Relaxed structures: V2Cl3Br3

The amount of Ti in V2Cl3Br3 was varied, by putting it in place of one V atom in cells of 24 and 16 atoms. In each cell the atoms and the lattice relaxed.

Ti substituting for V in V2Cl3Br3 (P-62m), 16.7% Ti, spin-polarized, relaxed in r2SCAN+D3(BJ) (VASP):
{"group": "R3m", "cell": {"a": 10.956, "c": 18.03}, "sites": [["Br", "9b", 0.1046, 0.2093, 0.3335], ["Br", "9b", 0.1052, 0.2105, 0.6666], ["Br", "9b", 0.1054, 0.2108, 0.9982], ["Cl", "9b", 0.1982, 0.0991, 0.5002], ["Cl", "9b", 0.1992, 0.0996, 0.8347], ["Cl", "9b", 0.1992, 0.0996, 0.1668], ["Ti", "3a", 0, 0, 0.9135], ["V", "3a", 0, 0, 0.0883], ["V", "3a", 0, 0, 0.2466], ["V", "3a", 0, 0, 0.4203], ["V", "3a", 0, 0, 0.58], ["V", "3a", 0, 0, 0.7514]]}

Ti substituting for V in V2Cl3Br3 (P-62m), 16.7% Ti, spin-polarized, relaxed in rev-vdW-DF2 (VASP):
{"group": "R3m", "cell": {"a": 10.931, "c": 17.729}, "sites": [["Br", "9b", 0.1049, 0.2097, 0.3323], ["Br", "9b", 0.105, 0.21, 0.6691], ["Br", "9b", 0.1078, 0.2157, 0.999], ["Cl", "9b", 0.1985, 0.0992, 0.1642], ["Cl", "9b", 0.1986, 0.0993, 0.501], ["Cl", "9b", 0.2036, 0.1018, 0.8345], ["Ti", "3a", 0, 0, 0.9137], ["V", "3a", 0, 0, 0.0827], ["V", "3a", 0, 0, 0.244], ["V", "3a", 0, 0, 0.42], ["V", "3a", 0, 0, 0.5824], ["V", "3a", 0, 0, 0.7567]]}

Ti substituting for V in V2Cl3Br3 (P-62m), 25% Ti, spin-polarized, relaxed in r2SCAN+D3(BJ) (VASP):
{"group": "P31m", "cell": {"a": 6.343, "c": 12.023}, "sites": [["Br", "3c", 0, 0.6834, 0.0025], ["Br", "3c", 0, 0.6836, 0.5004], ["Cl", "3c", 0, 0.2971, 0.7493], ["Cl", "3c", 0, 0.2971, 0.2479], ["Ti", "1a", 0, 0, 0.1285], ["V", "1a", 0, 0, 0.375], ["V", "1a", 0, 0, 0.6283], ["V", "1a", 0, 0, 0.8679]]}

Ti substituting for V in V2Cl3Br3 (P-62m), 25% Ti, spin-polarized, relaxed in rev-vdW-DF2 (VASP) (doubtful):
{"group": "P31m", "cell": {"a": 6.331, "c": 11.746}, "sites": [["Br", "3c", 0, 0.677, 0.0006], ["Br", "3c", 0, 0.684, 0.4989], ["Cl", "3c", 0, 0.2956, 0.7509], ["Cl", "3c", 0, 0.3031, 0.2495], ["Ti", "1a", 0, 0, 0.1286], ["V", "1a", 0, 0, 0.3693], ["V", "1a", 0, 0, 0.6279], ["V", "1a", 0, 0, 0.8745]]}
